Relaxed structures: FeCoNi14

In FeCoNi14, every Fe atom was replaced by Mn or Pt. Each began in the structure of FeCoNi14, and the atoms and the lattice relaxed within its symmetry.

FeCoNi14 (Amm2), spin-polarized, relaxed in PBEsol:
{"group": "Amm2", "cell": {"a": 8.027, "b": 4.895, "c": 8.498}, "sites": [["Co", "2a", 0, 0, 0.4998], ["Fe", "2a", 0, 0, 0], ["Ni", "2b", 0.5, 0, 0.1675], ["Ni", "2b", 0.5, 0, 0.6674], ["Ni", "4c", 0.2487, 0, 0.3347], ["Ni", "4c", 0.2494, 0, 0.8344], ["Ni", "4d", 0, 0.25, 0.7504], ["Ni", "4e", 0.5, 0.25, 0.9174], ["Ni", "8f", 0.2485, 0.2495, 0.5838]]}

MnCoNi14 (Amm2), spin-polarized, relaxed in PBEsol:
{"group": "Amm2", "cell": {"a": 8.041, "b": 4.907, "c": 8.511}, "sites": [["Co", "2a", 0, 0, 0.5001], ["Mn", "2a", 0, 0, 0.0001], ["Ni", "2b", 0.5, 0, 0.1675], ["Ni", "2b", 0.5, 0, 0.6673], ["Ni", "4c", 0.248, 0, 0.3347], ["Ni", "4c", 0.2508, 0, 0.834], ["Ni", "4d", 0, 0.2497, 0.7504], ["Ni", "4e", 0.5, 0.25, 0.9173], ["Ni", "8f", 0.2497, 0.2488, 0.584]]}

PtCoNi14 (Amm2), spin-polarized, relaxed in PBEsol:
{"group": "Amm2", "cell": {"a": 8.092, "b": 4.956, "c": 8.578}, "sites": [["Co", "2a", 0, 0, 0.5013], ["Ni", "2b", 0.5, 0, 0.1678], ["Ni", "2b", 0.5, 0, 0.6672], ["Ni", "4c", 0.2502, 0, 0.3347], ["Ni", "4c", 0.2559, 0, 0.8322], ["Ni", "4d", 0, 0.2493, 0.75], ["Ni", "4e", 0.5, 0.2492, 0.4171], ["Ni", "8f", 0.2544, 0.2462, 0.5848], ["Pt", "2a", 0, 0, 0.0003]]}
